Relaxed structures: TiAl2

Films of TiAl2 with (010) faces were cut to different thicknesses. Each has the bulk's composition, and bare surfaces. The in-plane lattice was held at the bulk's, and all atoms relaxed.

TiAl2 (Cmmm), relaxed in PBE (VASP):
{"group": "Cmmm", "cell": {"a": 3.931, "b": 12.148, "c": 4.007}, "sites": [["Al", "2b", 0, 0.5, 0], ["Al", "2d", 0, 0, 0.5], ["Al", "4j", 0, 0.3271, 0.5], ["Ti", "4i", 0, 0.1561, 0]]}

The (010) surface of TiAl2 (Cmmm), 6.1 Å film, relaxed in PBE (VASP):
6
Lattice="4.0072 0 0 0 3.9308 0 0 0 17.2024" pbc="T T F"
Al 2.004 0 6.488
Ti 0 1.965 6.757
Al 0 0 8.601
Al 2.004 1.965 8.601
Ti 0 1.965 10.446
Al 2.004 0 10.715

The (010) surface of TiAl2 (Cmmm), 12.2 Å film, relaxed in PBE (VASP):
12
Lattice="4.0072 0 0 0 3.9308 0 0 0 23.2808" pbc="T T F"
Al 2.004 0 6.471
Ti 0 1.965 6.757
Al 0 0 8.583
Al 2.004 1.965 8.582
Ti 0 1.965 10.504
Al 2.004 0 10.694
Al 2.004 1.965 12.587
Ti 0 0 12.776
Al 2.004 0 14.699
Al 0 1.965 14.697
Ti 0 0 16.523
Al 2.004 1.965 16.81

The (010) surface of TiAl2 (Cmmm), 18.2 Å film, relaxed in PBE (VASP):
18
Lattice="4.0072 0 0 0 3.9308 0 0 0 29.3593" pbc="T T F"
Al 2.004 0 6.473
Ti 0 1.965 6.759
Al 0 0 8.587
Al 2.004 1.965 8.583
Ti 0 1.965 10.506
Al 2.004 0 10.695
Al 2.004 1.965 12.58
Ti 0 0 12.78
Al 2.004 0 14.68
Al 0 1.965 14.68
Ti 0 0 16.579
Al 2.004 1.965 16.779
Al 2.004 0 18.665
Ti 0 1.965 18.854
Al 0 0 20.773
Al 2.004 1.965 20.776
Ti 0 1.965 22.6
Al 2.004 0 22.886
